Crystal record: Ca2TiO4 (Pbam)

This crystal was derived from Ca2SnO4 (Pbam) by replacing Sn by Ti.

Structure relaxed by r2SCAN in our DFT code. Also run on that structure: the hybrid HSE06 (our DFT code). Relaxed separately: PBEsol (our DFT code).

Computing times, on virtual CPUs of a shared AMD EPYC server
Method | k-points | One run
r2SCAN (our DFT code) | 5×3×8 | 37 s on 1 CPU
PBEsol (our DFT code) | 5×3×8 | 26 s on 1 CPU
HSE06 (our DFT code) | 3×2×5 | 42 s on 1 CPU
DD-RSH-CAM (our DFT code) | 3×2×5 | 77 s on 1 CPU
HSE06+BSE (VASP) | 4×3×7 | not given
One run is the wall time to compute the 14-atom cell from scratch, at fixed geometry with those k-points, plus any analysis of its bands, orbitals and charges, which differs between methods. One run of DD-RSH-CAM (our DFT code) leaves out the run for its permittivity. The time of a method with +BSE in its name includes its semilocal bands and screening, but not the run whose gap it borrows.

A machine-learned potential finds that this structure, once disturbed, distorts and gains at least 25 meV per atom.

Property | r2SCAN | HSE06 | PBEsol
Band gap (eV) | 3.10 | 4.33 | 2.69
Formation energy (eV/atom) | −3.347 | n/a | −3.159
Volume per atom (Å³) | 12.09 | n/a | 11.90
Bulk modulus (GPa) | n/a | n/a | 140
Harmonic-mean electron mass (m_e) | n/a | n/a | 1.833
Harmonic-mean hole mass (m_e) | 1.29 | n/a | 1.21

In r2SCAN the gap is direct; the valence edge is mainly O p; the conduction edge is mainly Ti d. The hybrid DD-RSH-CAM in our DFT code disagrees on the band gap, giving 5.90 eV. mBJ in the program VASP has no result, as it failed a test of convergence. Excitons were added by the Bethe-Salpeter equation (HSE06+BSE, in VASP), on r2SCAN bands moved rigidly to the gap of HSE06. In tests, such excitons' binding energies lay 10 to 90% above those of published calculations. The ions are held still. In a polar crystal their screening weakens the real binding, at times severalfold if it is well under 1 eV. The equation's k-mesh and limited bands can put its refractive index 5% off, or 10% near the absorption edge. HSE06's gap is often 1 to 3 eV too narrow in a wide-gap crystal, and about 1 eV in a thin film, which puts the excitons too low by as much, and an index up to 15% too high. In HSE06+BSE, the lowest direct exciton's binding energy is 0.95 eV, the lowest bright exciton's energy is 3.61 eV and the mean refractive index at 589 nm is 2.15. The binding energy counts from the smallest direct gap, and that exciton is dark or weak.

At 0 K, r2SCAN finds it unstable, with imaginary vibration at the zone centre (down to 225i cm⁻¹).

The crystal is orthorhombic (Pbam). Its primitive cell in POSCAR format:
Ca2TiO4
1.0
5.6644 0 0
0 9.4859 0
0 0 3.1501
O Ca Ti
8 4 2
Direct
0.2184 0.0471 0
0.7816 0.9529 0
0.7184 0.4529 0
0.2816 0.5471 0
0.1265 0.8128 0.5
0.8735 0.1872 0.5
0.6265 0.6872 0.5
0.3735 0.3128 0.5
0.0761 0.3195 0
0.9239 0.6805 0
0.5761 0.1805 0
0.4239 0.8195 0
0 0 0.5
0.5 0.5 0.5

Ca has 7 O at 2.31 to 2.71 Å; Ti has 6 O at 1.92 to 2.05 Å.